Relaxed structures: Sr6ZnBi2

Films of Sr6ZnBi2 with (10-10) faces were cut to different thicknesses. Each has the bulk's composition, and bare surfaces. Indices refer to the conventional cell of the ordered crystal (P-62m). The in-plane lattice was held at the bulk's, and all atoms relaxed.

Sr6ZnBi2 (P-62m), relaxed in r2SCAN:
{"group": "P-62m", "cell": {"a": 8.904, "c": 5.088}, "sites": [["Bi", "2d", "1/3", "2/3", 0.5], ["Sr", "3f", 0, 0.4108, 0], ["Sr", "3g", 0, 0.7499, 0.5], ["Zn", "1a", 0, 0, 0]]}

The (10-10) surface of Sr6ZnBi2 (P-62m), 7.6 Å film, relaxed in PBEsol:
9
Lattice="4.97 0 0 0 8.8202 0 0 0 19.2674" pbc="T T F"
Sr 0 2.059 6.482
Bi 2.485 0.105 7.247
Sr 2.485 5.673 7.525
Sr 2.485 2.422 9.634
Zn 0 4.645 9.634
Sr 0 8.131 9.634
Sr 2.485 5.673 11.743
Bi 2.485 0.105 12.021
Sr 0 2.059 12.785

The (10-10) surface of Sr6ZnBi2 (P-62m), 7.6 Å film, relaxed in r2SCAN:
9
Lattice="5.0878 0 0 0 8.9046 0 0 0 19.2674" pbc="T T F"
Sr 0 2.026 6.428
Bi 2.544 0.117 7.238
Sr 2.544 5.745 7.465
Sr 2.544 2.464 9.634
Zn 0 4.708 9.634
Sr 0 8.218 9.634
Sr 2.544 5.745 11.803
Bi 2.544 0.117 12.03
Sr 0 2.026 12.84

The (10-10) surface of Sr6ZnBi2 (P-62m), 15.3 Å film, relaxed in PBEsol:
18
Lattice="4.97 0 0 0 8.8202 0 0 0 26.906" pbc="T T F"
Sr 0 2.024 6.603
Sr 2.485 5.541 7.404
Bi 2.485 8.812 7.358
Zn 0 4.52 9.474
Sr 2.485 2.32 9.679
Sr 0 8.083 9.665
Sr 2.485 5.64 11.393
Bi 2.485 0.092 12.286
Sr 0 2.658 12.839
Sr 0 7.068 14.067
Bi 2.485 4.502 14.62
Sr 2.485 1.23 15.513
Sr 0 3.673 17.241
Sr 2.485 6.73 17.227
Zn 0 0.11 17.432
Sr 2.485 1.131 19.502
Bi 2.485 4.402 19.548
Sr 0 6.434 20.303

The (10-10) surface of Sr6ZnBi2 (P-62m), 15.3 Å film, relaxed in r2SCAN:
18
Lattice="5.0878 0 0 0 8.9046 0 0 0 26.906" pbc="T T F"
Sr 0 2.001 6.511
Sr 2.544 5.604 7.314
Bi 2.544 8.903 7.312
Zn 0 4.575 9.451
Sr 2.544 2.349 9.633
Sr 0 8.162 9.617
Sr 2.544 5.704 11.373
Bi 2.544 0.096 12.284
Sr 0 2.678 12.839
Sr 0 7.131 14.067
Bi 2.544 4.548 14.622
Sr 2.544 1.251 15.533
Sr 0 3.709 17.289
Sr 2.544 6.802 17.273
Zn 0 0.122 17.455
Sr 2.544 1.152 19.592
Bi 2.544 4.45 19.594
Sr 0 6.453 20.395

The (10-10) surface of Sr6ZnBi2 (P-62m), 22.9 Å film, relaxed in PBEsol:
27
Lattice="4.97 0 0 0 8.8202 0 0 0 34.5445" pbc="T T F"
Sr 0 1.959 6.55
Bi 2.485 8.766 7.328
Sr 2.485 5.5 7.409
Zn 0 4.494 9.511
Sr 2.485 2.286 9.642
Sr 0 8.033 9.65
Sr 2.485 5.601 11.429
Bi 2.485 0.065 12.225
Sr 0 2.658 12.795
Sr 0 7.066 14.112
Bi 2.485 4.489 14.693
Sr 2.485 1.177 15.383
Zn 0 0.074 17.272
Sr 0 3.706 17.272
Sr 2.485 6.692 17.272
Sr 2.485 1.177 19.162
Bi 2.485 4.489 19.851
Sr 0 7.066 20.433
Sr 0 2.658 21.749
Bi 2.485 0.065 22.319
Sr 2.485 5.601 23.115
Sr 2.485 2.286 24.902
Sr 0 8.033 24.894
Zn 0 4.494 25.033
Sr 2.485 5.5 27.136
Bi 2.485 8.766 27.216
Sr 0 1.959 27.995

The (10-10) surface of Sr6ZnBi2 (P-62m), 22.9 Å film, relaxed in r2SCAN:
27
Lattice="5.0878 0 0 0 8.9046 0 0 0 34.5445" pbc="T T F"
Sr 0 1.902 6.39
Bi 2.544 8.84 7.246
Sr 2.544 5.546 7.282
Sr 2.544 2.313 9.548
Zn 0 4.55 9.483
Sr 0 8.101 9.566
Sr 2.544 5.664 11.381
Bi 2.544 0.076 12.183
Sr 0 2.685 12.743
Sr 0 7.145 14.068
Bi 2.544 4.544 14.677
Sr 2.544 1.203 15.36
Zn 0 0.095 17.272
Sr 0 3.759 17.272
Sr 2.544 6.771 17.272
Sr 2.544 1.203 19.184
Bi 2.544 4.544 19.868
Sr 0 7.145 20.476
Sr 0 2.685 21.802
Bi 2.544 0.076 22.362
Sr 2.544 5.664 23.164
Sr 2.544 2.313 24.996
Sr 0 8.101 24.979
Zn 0 4.55 25.061
Sr 2.544 5.546 27.263
Bi 2.544 8.84 27.299
Sr 0 1.902 28.155
